Monoclinic Er2CoSn2 from first principles

The starting structure is that of Ho2CoGe2 (C2/m), with Ho replaced by Er, and Ge replaced by Sn.

VASP relaxed the atoms and the lattice in PBE, with PBE PAW potentials (Co, Sn_d, Er_3), a 520 eV cutoff, Gaussian smearing of 0.1 eV and 7×7×3 k-points along the computed cell's own vectors. The spins are collinear and spin–orbit coupling is left out, so no moment has an orbital part. An atom's moment is the part within a sphere round it, so the atoms' moments needn't add up to the cell's.

Computing times, on virtual CPUs of a shared Intel Xeon server
Method | k-points | Work | Runs | Total CPU time
PBE (VASP) | 7×7×3 | 1 cell of 10 atoms, relaxed | 6 | 23 h
A total includes any relaxation, mostly from another method's geometry, and further runs for band edges, spin states, other properties or references, whose cells and meshes can differ.

The 4f electrons of Er are frozen in the core, as in Er³⁺, so no computed moment includes theirs. By Hund's rules the free ion has 9 μB, from spin and orbit together, and a crystal's field can lower that. The PBE formation energy is against the pure elements, each relaxed by the same method, and has no fitted corrections. In a test on known compounds, such values lay typically 0.05 eV per atom from measured enthalpies, and over 0.18 in one case of ten. It doesn't show whether the crystal is stable against other compounds.

Net spin moment of the 10-atom cell, without the 4f electrons of Er: PBE gives 0.01 μB
Formation energy: PBE gives −0.572 eV/atom
Volume: PBE gives 22.82 Å³ per atom

In PBE the state given has no atom with a moment of 0.1 μB or more, and no gap or one of under 0.1 eV. Its spins started with sizes of 2.5 μB on Co. The crystal was first relaxed from a start with parallel spins, and two other patterns of signs were then tried at that geometry. Both ended with much the same moments as the first. An order that wasn't tried may lie lower. The relaxation kept the symmetry of the atoms and their starting spins. Any distortions of under 0.02 Å were then averaged out.

The crystal is monoclinic, C2/m (No. 12), with a = 10.787 Å, b = 4.384 Å, c = 10.786 Å, β = 116.5°. These and the sites are of the conventional cell, and the computed one has 10 atoms.

Element | Site | Position | Spin moment in PBE, without the 4f electrons of Er (μB)
Co | 4i | 0.2768, 0, 0.6710 | 0.00
Sn | 4i | 0.4746, 0, 0.1219 | 0.00
Sn | 4i | 0.3372, 0, 0.4471 | 0.00
Er | 4i | 0.1873, 0, 0.1269 | 0.00
Er | 4i | 0.0056, 0, 0.6694 | 0.00